Crystal record: GeVCSn (Pmm2)

GeVCSn was built from GeSiCSn (Pmm2; itself made from SiC by substitution) by replacing Si by V.

Method
We optimised the atoms and lattice with plane-wave PBE, keeping the symmetry. For comparison we relaxed it with the machine-learned potential MACE-MPA-0 and r2SCAN.

Computing times, on virtual CPUs of a shared Intel Xeon (Granite Rapids) server
Method | k-points | One run
PBE | 9×12×7 | 56 s on 1 CPU
r2SCAN | 9×12×7 | 87 s on 1 CPU
MACE-MPA-0 | n/a | under 1 s on 1 CPU
One run is the wall time to compute the 4-atom cell from scratch, at fixed geometry with those k-points, plus any analysis of its bands, orbitals and charges, which differs between methods.

A machine-learned potential finds that this structure, once disturbed, distorts and gains at least 69 meV per atom. The density of states is a broadened average over interpolated bands, and can be 20% or more from the value at the Fermi level itself. The formation energy's elemental references include diamond-cubic C. The Fermi velocity is from interpolated bands, which at times puts it 10 to 20% too low.

Structure
Orthorhombic, Pmm2 (No. 25), with a = 3.323 Å, b = 3.798 Å, c = 6.054 Å
C 1d (1/2, 1/2, 0.473)
V 1b (0, 1/2, 0.314)
Ge 1a (0, 0, 0.047)
Sn 1c (1/2, 0, 0.666)

Stability
At 0 K, PBE finds it unstable, with imaginary vibration at the zone centre (down to 40i cm⁻¹). In PBE it is unstable against its elements.

Properties
Property | PBE | MACE-MPA-0 | r2SCAN
Formation energy (eV/atom) | 0.529 | 0.453 | 0.526
Volume per atom (Å³) | 19.10 | 18.22 | 18.56
Density of states at E_F (states/eV per atom) | 0.64 | n/a | 0.67
Highest phonon at Γ (cm⁻¹) | 593 | 480 | n/a
Mean Fermi velocity (10⁵ m/s) | 3.7 | n/a | 3.7

It has no band gap in PBE, and the states at the Fermi level are mainly V d.